Relaxed structures: CaGe2

In CaGe2, one Ca atom in 12 (7-fold site) was replaced by Sr, Y or Hf. All runs used one cell of 36 atoms, in which the atoms and the lattice relaxed.

CaGe2 (P-3m1), relaxed in HISS:
{"group": "P-3m1", "cell": {"a": 3.963, "c": 20.833}, "sites": [["Ca", "2c", 0, 0, 0.1208], ["Ca", "2d", "1/3", "2/3", 0.6265], ["Ge", "2c", 0, 0, 0.2727], ["Ge", "2d", "1/3", "2/3", 0.0244], ["Ge", "2d", "1/3", "2/3", 0.4743], ["Ge", "2d", "1/3", "2/3", 0.7789]]}

CaGe2 (P-3m1), relaxed in HSE06:
{"group": "P-3m1", "cell": {"a": 3.984, "c": 20.811}, "sites": [["Ca", "2c", 0, 0, 0.1203], ["Ca", "2d", "1/3", "2/3", 0.6266], ["Ge", "2c", 0, 0, 0.2728], ["Ge", "2d", "1/3", "2/3", 0.0248], ["Ge", "2d", "1/3", "2/3", 0.4738], ["Ge", "2d", "1/3", "2/3", 0.7797]]}

Sr substituting for Ca (7-fold site) in CaGe2 (P-3m1), 1 in 12, relaxed in r2SCAN:
{"group": "P31m", "cell": {"a": 6.917, "c": 20.751}, "sites": [["Ca", "1a", 0, 0, 0.8778], ["Ca", "2b", "1/3", "2/3", 0.1212], ["Ca", "2b", "1/3", "2/3", 0.8792], ["Ca", "3c", 0, 0.3334, 0.6268], ["Ca", "3c", 0, 0.6669, 0.3748], ["Ge", "1a", 0, 0, 0.2744], ["Ge", "1a", 0, 0, 0.7266], ["Ge", "2b", "1/3", "2/3", 0.2754], ["Ge", "2b", "1/3", "2/3", 0.7265], ["Ge", "3c", 0, 0.3334, 0.4744], ["Ge", "3c", 0, 0.334, 0.7793], ["Ge", "3c", 0, 0.3409, 0.0223], ["Ge", "3c", 0, 0.6635, 0.2223], ["Ge", "3c", 0, 0.6666, 0.5272], ["Ge", "3c", 0, 0.671, 0.9729], ["Sr", "1a", 0, 0, 0.117]]}

Sr substituting for Ca (7-fold site) in CaGe2 (P-3m1), 1 in 12, relaxed in PBEsol:
{"group": "P31m", "cell": {"a": 6.885, "c": 20.498}, "sites": [["Ca", "1a", 0, 0, 0.8784], ["Ca", "2b", "1/3", "2/3", 0.1204], ["Ca", "2b", "1/3", "2/3", 0.88], ["Ca", "3c", 0, 0.3334, 0.6271], ["Ca", "3c", 0, 0.667, 0.3745], ["Ge", "1a", 0, 0, 0.2743], ["Ge", "1a", 0, 0, 0.7266], ["Ge", "2b", "1/3", "2/3", 0.2754], ["Ge", "2b", "1/3", "2/3", 0.7264], ["Ge", "3c", 0, 0.3334, 0.4738], ["Ge", "3c", 0, 0.3341, 0.7806], ["Ge", "3c", 0, 0.3413, 0.0225], ["Ge", "3c", 0, 0.6636, 0.2212], ["Ge", "3c", 0, 0.6667, 0.5278], ["Ge", "3c", 0, 0.6718, 0.9726], ["Sr", "1a", 0, 0, 0.1163]]}

Sr substituting for Ca (7-fold site) in CaGe2 (P-3m1), 1 in 12, relaxed in HSE06:
{"group": "P31m", "cell": {"a": 6.914, "c": 20.917}, "sites": [["Ca", "1a", 0, 0, 0.8773], ["Ca", "2b", "1/3", "2/3", 0.1218], ["Ca", "2b", "1/3", "2/3", 0.8788], ["Ca", "3c", 0, 0.3334, 0.6266], ["Ca", "3c", 0, 0.667, 0.3748], ["Ge", "1a", 0, 0, 0.274], ["Ge", "1a", 0, 0, 0.7267], ["Ge", "2b", "1/3", "2/3", 0.2752], ["Ge", "2b", "1/3", "2/3", 0.7265], ["Ge", "3c", 0, 0.3333, 0.4746], ["Ge", "3c", 0, 0.3341, 0.7788], ["Ge", "3c", 0, 0.341, 0.0223], ["Ge", "3c", 0, 0.6639, 0.2228], ["Ge", "3c", 0, 0.6667, 0.5269], ["Ge", "3c", 0, 0.6714, 0.9732], ["Sr", "1a", 0, 0, 0.1172]]}

Y substituting for Ca (7-fold site) in CaGe2 (P-3m1), 1 in 12, relaxed in r2SCAN:
{"group": "P31m", "cell": {"a": 6.904, "c": 20.523}, "sites": [["Ca", "1a", 0, 0, 0.8815], ["Ca", "2b", "1/3", "2/3", 0.1193], ["Ca", "2b", "1/3", "2/3", 0.8812], ["Ca", "3c", 0, 0.3334, 0.6269], ["Ca", "3c", 0, 0.6659, 0.3723], ["Ge", "1a", 0, 0, 0.2711], ["Ge", "1a", 0, 0, 0.7278], ["Ge", "2b", "1/3", "2/3", 0.2704], ["Ge", "2b", "1/3", "2/3", 0.728], ["Ge", "3c", 0, 0.3308, 0.0265], ["Ge", "3c", 0, 0.3329, 0.7815], ["Ge", "3c", 0, 0.333, 0.4725], ["Ge", "3c", 0, 0.6655, 0.9777], ["Ge", "3c", 0, 0.6665, 0.5262], ["Ge", "3c", 0, 0.6691, 0.2171], ["Y", "1a", 0, 0, 0.1199]]}

Y substituting for Ca (7-fold site) in CaGe2 (P-3m1), 1 in 12, relaxed in PBEsol:
{"group": "P31m", "cell": {"a": 6.869, "c": 20.289}, "sites": [["Ca", "1a", 0, 0, 0.8823], ["Ca", "2b", "1/3", "2/3", 0.1186], ["Ca", "2b", "1/3", "2/3", 0.882], ["Ca", "3c", 0, 0.3334, 0.6272], ["Ca", "3c", 0, 0.6659, 0.372], ["Ge", "1a", 0, 0, 0.271], ["Ge", "1a", 0, 0, 0.7278], ["Ge", "2b", "1/3", "2/3", 0.2705], ["Ge", "2b", "1/3", "2/3", 0.728], ["Ge", "3c", 0, 0.3314, 0.027], ["Ge", "3c", 0, 0.333, 0.4719], ["Ge", "3c", 0, 0.333, 0.7828], ["Ge", "3c", 0, 0.6659, 0.9775], ["Ge", "3c", 0, 0.6665, 0.5268], ["Ge", "3c", 0, 0.6693, 0.2157], ["Y", "1a", 0, 0, 0.1185]]}

Y substituting for Ca (7-fold site) in CaGe2 (P-3m1), 1 in 12, relaxed in HSE06:
{"group": "P31m", "cell": {"a": 6.9, "c": 20.693}, "sites": [["Ca", "1a", 0, 0, 0.881], ["Ca", "2b", "1/3", "2/3", 0.1198], ["Ca", "2b", "1/3", "2/3", 0.8806], ["Ca", "3c", 0, 0.3334, 0.6267], ["Ca", "3c", 0, 0.6658, 0.3724], ["Ge", "1a", 0, 0, 0.2708], ["Ge", "1a", 0, 0, 0.7278], ["Ge", "2b", "1/3", "2/3", 0.2701], ["Ge", "2b", "1/3", "2/3", 0.7281], ["Ge", "3c", 0, 0.3304, 0.0269], ["Ge", "3c", 0, 0.3329, 0.781], ["Ge", "3c", 0, 0.333, 0.4728], ["Ge", "3c", 0, 0.6653, 0.9781], ["Ge", "3c", 0, 0.6664, 0.5257], ["Ge", "3c", 0, 0.6693, 0.2173], ["Y", "1a", 0, 0, 0.1206]]}

Hf substituting for Ca (7-fold site) in CaGe2 (P-3m1), 1 in 12, relaxed in r2SCAN:
{"group": "P31m", "cell": {"a": 6.887, "c": 20.371}, "sites": [["Ca", "1a", 0, 0, 0.8878], ["Ca", "2b", "1/3", "2/3", 0.115], ["Ca", "2b", "1/3", "2/3", 0.882], ["Ca", "3c", 0, 0.3334, 0.6268], ["Ca", "3c", 0, 0.6641, 0.37], ["Ge", "1a", 0, 0, 0.2697], ["Ge", "1a", 0, 0, 0.7282], ["Ge", "2b", "1/3", "2/3", 0.2667], ["Ge", "2b", "1/3", "2/3", 0.7289], ["Ge", "3c", 0, 0.3022, 0.0306], ["Ge", "3c", 0, 0.3304, 0.7826], ["Ge", "3c", 0, 0.3327, 0.4711], ["Ge", "3c", 0, 0.6477, 0.9815], ["Ge", "3c", 0, 0.6663, 0.5252], ["Ge", "3c", 0, 0.6733, 0.2126], ["Hf", "1a", 0, 0, 0.1282]]}

Hf substituting for Ca (7-fold site) in CaGe2 (P-3m1), 1 in 12, relaxed in PBEsol:
{"group": "P31m", "cell": {"a": 6.846, "c": 20.164}, "sites": [["Ca", "1a", 0, 0, 0.8887], ["Ca", "2b", "1/3", "2/3", 0.1146], ["Ca", "2b", "1/3", "2/3", 0.8824], ["Ca", "3c", 0, 0.3335, 0.6271], ["Ca", "3c", 0, 0.664, 0.3698], ["Ge", "1a", 0, 0, 0.27], ["Ge", "1a", 0, 0, 0.7281], ["Ge", "2b", "1/3", "2/3", 0.267], ["Ge", "2b", "1/3", "2/3", 0.7289], ["Ge", "3c", 0, 0.3033, 0.0308], ["Ge", "3c", 0, 0.3302, 0.7838], ["Ge", "3c", 0, 0.3326, 0.4706], ["Ge", "3c", 0, 0.646, 0.9812], ["Ge", "3c", 0, 0.6663, 0.5258], ["Ge", "3c", 0, 0.6735, 0.2112], ["Hf", "1a", 0, 0, 0.1267]]}

Hf substituting for Ca (7-fold site) in CaGe2 (P-3m1), 1 in 12, relaxed in HISS:
{"group": "P31m", "cell": {"a": 6.849, "c": 20.552}, "sites": [["Ca", "1a", 0, 0, 0.8877], ["Ca", "2b", "1/3", "2/3", 0.1152], ["Ca", "2b", "1/3", "2/3", 0.8808], ["Ca", "3c", 0, 0.3333, 0.6265], ["Ca", "3c", 0, 0.6639, 0.3702], ["Ge", "1a", 0, 0, 0.269], ["Ge", "1a", 0, 0, 0.7281], ["Ge", "2b", "1/3", "2/3", 0.2661], ["Ge", "2b", "1/3", "2/3", 0.7292], ["Ge", "3c", 0, 0.2983, 0.0306], ["Ge", "3c", 0, 0.3299, 0.7812], ["Ge", "3c", 0, 0.3326, 0.4718], ["Ge", "3c", 0, 0.6449, 0.9825], ["Ge", "3c", 0, 0.6661, 0.5242], ["Ge", "3c", 0, 0.6715, 0.2137], ["Hf", "1a", 0, 0, 0.1303]]}

Hf substituting for Ca (7-fold site) in CaGe2 (P-3m1), 1 in 12, relaxed in HSE06:
{"group": "P31m", "cell": {"a": 6.884, "c": 20.544}, "sites": [["Ca", "1a", 0, 0, 0.8884], ["Ca", "2b", "1/3", "2/3", 0.1147], ["Ca", "2b", "1/3", "2/3", 0.8811], ["Ca", "3c", 0, 0.3334, 0.6267], ["Ca", "3c", 0, 0.6639, 0.3701], ["Ge", "1a", 0, 0, 0.2693], ["Ge", "1a", 0, 0, 0.7279], ["Ge", "2b", "1/3", "2/3", 0.2664], ["Ge", "2b", "1/3", "2/3", 0.729], ["Ge", "3c", 0, 0.2978, 0.0308], ["Ge", "3c", 0, 0.3297, 0.782], ["Ge", "3c", 0, 0.3326, 0.4714], ["Ge", "3c", 0, 0.6437, 0.9821], ["Ge", "3c", 0, 0.6662, 0.5247], ["Ge", "3c", 0, 0.6718, 0.2129], ["Hf", "1a", 0, 0, 0.1295]]}
